Monoclinic Li5PCl2 from first principles

Li5PCl2 was modelled from Li5NCl2 (P2/m) by replacing N by P.

Method
Structure relaxed by PBE in the program VASP. Also run on that structure: the hybrid HSE06@PBE (GPAW) and mBJ (VASP). Relaxed separately: the machine-learned potential MACE-MPA-0.

Computing times, on virtual CPUs of a shared server
Method | k-points | One run
PBE (VASP) | 4×7×3 | not given
mBJ (VASP) | 4×7×3 | not given
HSE06@PBE (GPAW) | 2×4×2 | 2.5 min on 4 CPUs
MACE-MPA-0 | n/a | 1 s on 1 CPU
One run is the wall time to compute the 16-atom cell from scratch, at fixed geometry with those k-points, plus any analysis of its bands, orbitals and charges, which differs between methods.

The formation energy's elemental references include orthorhombic P.

Structure
The crystal is monoclinic (P2/m). Its primitive cell in extended XYZ format, in Å:
16
Lattice="7.1322 0 0.2195 0 4.1278 0 -0.5334 0 10.0091" pbc="T T T"
Li 3.265 2.064 7.617
Li 6.693 0 7.843
Li -0.094 0 2.386
Li 4.384 0 4.439
Li 2.198 0 0.863
Li 4.4 0 9.366
Li 3.333 2.064 2.611
Li 1.119 2.064 4.071
Li 2.215 0 5.789
Li 5.48 2.064 6.158
P 4.415 0 6.916
P 2.184 0 3.312
Cl 0.824 2.064 6.658
Cl 0 0 0
Cl 3.566 2.064 0.11
Cl 5.774 2.064 3.57

Properties
Property | Method and value
Band gap (eV) | PBE gives 1.68, HSE06@PBE gives 2.39, mBJ gives 3.02
Formation energy (eV/atom) | PBE gives −1.230, MACE-MPA-0 gives −1.247
Volume per atom (Å³) | PBE gives 18.45, MACE-MPA-0 gives 18.46
Bulk modulus (GPa) | MACE-MPA-0 gives 27
Harmonic-mean electron mass (m_e) | PBE gives 0.434

In PBE the gap is indirect; the valence edge is mainly P p; the conduction edge is mainly Cl s and Li p.

Stability
At 0 K, MACE-MPA-0 finds no imaginary vibration in a supercell of 32 atoms.